MgZrBi2 (R-3m)

The starting structure is that of ScN (Fm-3m), with N replaced by Bi and Sc replaced by equal parts of Mg and Zr in one ordered arrangement.

How was it computed?
The geometry is from PBEsol (VASP, 450 eV cutoff) under symmetry constraints. Single-point runs followed with r2SCAN (VASP). Values from the machine-learned potential MACE-MPA-0 follow a separate relaxation.

Computing times, on virtual CPUs of a shared server
Method | k-points | One run
PBEsol (VASP) | 10×10×10 | 1.9 min on 1 CPU
r2SCAN (VASP) | 10×10×10 | 5.4 min on 1 CPU
MACE-MPA-0 | n/a | under 1 s on 1 CPU
One run is the wall time to compute the 4-atom cell from scratch, at fixed geometry with those k-points, plus any analysis of its bands, orbitals and charges, which differs between methods.

A machine-learned potential finds that this structure, once disturbed, distorts and gains at least 16 meV per atom. The density of states is a broadened average over interpolated bands, and can be 20% or more from the value at the Fermi level itself. The Fermi velocity is from interpolated bands, which at times puts it 10 to 20% too low.

Where are the atoms?
The crystal is trigonal (R-3m). Its primitive cell in extended XYZ format, in Å:
4
Lattice="0 4.1318 0 0 2.0659 3.5783 7.256 -2.0659 -1.1928" pbc="T T T"
Mg 0 0 0
Zr 3.628 2.066 1.193
Bi 1.827 4.132 2.386
Bi 5.429 0 0

What does the calculation predict?
Property | Method and value
Formation energy (eV/atom) | PBEsol gives −0.198, MACE-MPA-0 gives −0.157
Volume per atom (Å³) | PBEsol gives 26.82, MACE-MPA-0 gives 27.51
Bulk modulus (GPa) | MACE-MPA-0 gives 51
Density of states at E_F (states/eV per atom) | PBEsol gives 0.43, r2SCAN gives 0.34
Highest phonon at Γ (cm⁻¹) | MACE-MPA-0 gives 165
Mean Fermi velocity (10⁵ m/s) | PBEsol gives 4.9, r2SCAN gives 5.3

It has no band gap in PBEsol, and the states at the Fermi level are mainly Zr d and Bi p.

What is known of its stability?
At 0 K, local-orbital PBEsol in the program SIESTA finds no imaginary vibration at the zone centre, though MACE-MPA-0 finds it unstable, with imaginary vibration in a supercell of 16 atoms (down to 35i cm⁻¹).